Monoclinic HfZr3TiN5 from first principles

The starting structure is that of ZrN (Fm-3m), with 1/5 of the Zr replaced by Ti and 1/5 of the Zr replaced by Hf in one ordered arrangement.

The geometry is from PBEsol (Quantum ESPRESSO, 45 Ry cutoff) under symmetry constraints. Values from the machine-learned potential PET-MAD-S 1.6 and r2SCAN (VASP) follow a separate relaxation.

Computing times, on virtual CPUs of a shared server
Method | k-points | One run
PBEsol (Quantum ESPRESSO) | 11×11×11 | 4.5 min on 16 CPUs
r2SCAN (VASP) | 11×11×11 | not given
PET-MAD-S 1.6 | n/a | under 1 s on 1 CPU
One run is the wall time to compute the 10-atom cell from scratch, at fixed geometry with those k-points, plus any analysis of its bands, orbitals and charges, which differs between methods.

The density of states is a broadened average over interpolated bands, and can be 20% or more from the value at the Fermi level itself. The k-mesh alone can make changes of about 3% in the density of states, so its trend here is hardly resolved.

data_HfZr3TiN5
_symmetry_space_group_name_H-M 'Cm'
_symmetry_Int_Tables_number 8
_cell_length_a 10.501
_cell_length_b 3.173
_cell_length_c 7.765
_cell_angle_alpha 90
_cell_angle_beta 119.5
_cell_angle_gamma 90
loop_
_atom_site_label
_atom_site_fract_x
_atom_site_fract_y
_atom_site_fract_z
N1 0.004 0 0.0083
N2 0.7973 0 0.2081
N3 0.6023 0 0.3991
N4 0.399 0 0.5896
N5 0.1974 0 0.7955
Ti1 0.198 0 0.2975
Zr1 0.8009 0 0.697
Zr2 0.6019 0 0.9063
Zr3 0.4013 0 0.1024
Hf1 0.9979 0 0.4961

At 0 K, PET-MAD-S 1.6 finds no imaginary vibration in a supercell of 80 atoms.

Method | Formation energy (eV/atom) | Volume per atom (Å³) | Bulk modulus (GPa) | Density of states at E_F (states/eV per atom)
PBEsol | −1.939 | 11.26 | n/a | 0.36
PET-MAD-S 1.6 | −1.946 | 11.58 | 213 | n/a
r2SCAN | n/a | 11.51 | n/a | 0.36

It has no band gap in PBEsol, and the states at the Fermi level are mainly Zr d and Ti d.